Relaxed structures: BaSrZr2O6

A uniaxial stress strained BaSrZr2O6 along [001]. Positive strain is tensile. The atoms and the rest of the lattice relaxed, so that the only stress is the imposed one.

BaSrZr2O6 (Pmm2), unstable to distortion according to a learned potential, relaxed in PBEsol:
{"group": "Pmm2", "cell": {"a": 4.152, "b": 8.298, "c": 4.173}, "sites": [["Ba", "1d", 0.5, 0.5, 0.4167], ["O", "1a", 0, 0, 0.9588], ["O", "1b", 0, 0.5, 0.9373], ["O", "2g", 0, 0.2457, 0.4315], ["O", "2h", 0.5, 0.2439, 0.9447], ["Sr", "1c", 0.5, 0, 0.3751], ["Zr", "2g", 0, 0.2474, 0.9199]]}

BaSrZr2O6 (Pmm2), -3% uniaxial strain along [001], relaxed in PBEsol (doubtful):
{"group": "Pmmm", "cell": {"a": 4.048, "b": 4.177, "c": 8.352}, "sites": [["Ba", "1g", 0, 0.5, 0.5], ["O", "1b", 0.5, 0, 0], ["O", "1d", 0.5, 0, 0.5], ["O", "2q", 0, 0, 0.2449], ["O", "2t", 0.5, 0.5, 0.2426], ["Sr", "1e", 0, 0.5, 0], ["Zr", "2s", 0.5, 0, 0.2469]]}

BaSrZr2O6 (Pmm2), -1.5% uniaxial strain along [001], relaxed in PBEsol (doubtful):
{"group": "Pmm2", "cell": {"a": 4.165, "b": 8.325, "c": 4.11}, "sites": [["Ba", "1d", 0.5, 0.5, 0.4232], ["O", "1a", 0, 0, 0.9479], ["O", "1b", 0, 0.5, 0.9329], ["O", "2g", 0, 0.2453, 0.4296], ["O", "2h", 0.5, 0.2432, 0.9371], ["Sr", "1c", 0.5, 0, 0.3942], ["Zr", "2g", 0, 0.2471, 0.9243]]}

BaSrZr2O6 (Pmm2), +1.5% uniaxial strain along [001], relaxed in PBEsol:
{"group": "Pmm2", "cell": {"a": 4.137, "b": 8.268, "c": 4.236}, "sites": [["Ba", "1d", 0.5, 0.5, 0.4088], ["O", "1a", 0, 0, 0.9664], ["O", "1b", 0, 0.5, 0.9418], ["O", "2g", 0, 0.2458, 0.4342], ["O", "2h", 0.5, 0.2446, 0.952], ["Sr", "1c", 0.5, 0, 0.3617], ["Zr", "2g", 0, 0.2475, 0.9145]]}

BaSrZr2O6 (Pmm2), +3% uniaxial strain along [001], relaxed in PBEsol:
{"group": "Pmm2", "cell": {"a": 4.121, "b": 8.238, "c": 4.298}, "sites": [["Ba", "1d", 0.5, 0.5, 0.4], ["O", "1a", 0, 0, 0.9721], ["O", "1b", 0, 0.5, 0.9465], ["O", "2g", 0, 0.2455, 0.4378], ["O", "2h", 0.5, 0.2451, 0.9583], ["Sr", "1c", 0.5, 0, 0.352], ["Zr", "2g", 0, 0.2475, 0.9086]]}

BaSrZr2O6 (Pmm2), +3% uniaxial strain along [001], other dimensions held, relaxed in PBEsol:
{"group": "Pmm2", "cell": {"a": 4.152, "b": 8.298, "c": 4.298}, "sites": [["Ba", "1d", 0.5, 0.5, 0.4011], ["O", "1a", 0, 0, 0.9711], ["O", "1b", 0, 0.5, 0.9455], ["O", "2g", 0, 0.2462, 0.4386], ["O", "2h", 0.5, 0.245, 0.9572], ["Sr", "1c", 0.5, 0, 0.3496], ["Zr", "2g", 0, 0.2476, 0.9106]]}
